Crystal record: SbAsV2O8 (P2)

SbAsV2O8 was modelled from BiVO4 (C2) by replacing 50% of the Bi by Sb in an ordered pattern, then replacing Bi by As.

The geometry is from HSE06 (our DFT code, 420 eV cutoff) under symmetry constraints. Values from r2SCAN (our DFT code) and the machine-learned potential PET-MAD-S 1.6 follow a separate relaxation.

Computing times, on virtual CPUs of a shared AMD EPYC server
Method | k-points | One run
HSE06 (our DFT code) | 3×3×3 | 86 s on 1 CPU
r2SCAN (our DFT code) | 5×4×4 | 77 s on 1 CPU
LAK (VASP) | 5×4×4 | not given
B3PW91 (VASP) | 3×3×2 | not given
PET-MAD-S 1.6 | n/a | under 1 s on 1 CPU
One run is the wall time to compute the 12-atom cell from scratch, at fixed geometry with those k-points, plus any analysis of its bands, orbitals and charges, which differs between methods. Semilocal runs correct the energies, forces and stresses of HSE06 (our DFT code) for a coarse k-mesh, and a single run's time leaves them out.

A machine-learned potential finds that this structure, once disturbed, distorts and gains at least 14 meV per atom. Spin-orbit coupling is left out of the properties listed below, though the crystal holds Sb. The HSE06 k-mesh is coarse, which can put its gap about 0.05 eV off.

Method | Band gap (eV) | Formation energy (eV/atom) | Volume per atom (Å³) | Harmonic-mean electron mass (m_e)
HSE06 | 3.41 | −1.905 | 17.34 | n/a
r2SCAN | 2.42 | −1.996 | 16.18 | 1.318
PET-MAD-S 1.6 | n/a | n/a | 16.15 | n/a

In HSE06 the gap is direct. Local-orbital LDA in the program CP2K disagrees on the volume per atom, giving 14.51 Å³.

At 0 K, HSE06 finds it unstable, with imaginary vibration at the zone centre (down to 242i cm⁻¹).

The crystal is monoclinic (P2). Its primitive cell in extended XYZ format, in Å:
12
Lattice="0 -0.7259 5.2391 -5.9493 0 0 0 -6.6549 -0.1643" pbc="T T T"
O -1.569 -3.363 3.869
O -4.504 -6.335 1.225
O -1.569 -4.018 1.206
O -4.504 -1.046 3.85
O -5.588 -2.112 0.479
O -2.559 -5.744 2.996
O -5.588 -5.269 4.596
O -2.559 -1.637 2.079
V -0.603 -3.327 -0.082
V -3.497 -0.363 2.62
Sb -5.84 0 0
As -2.696 -3.69 2.537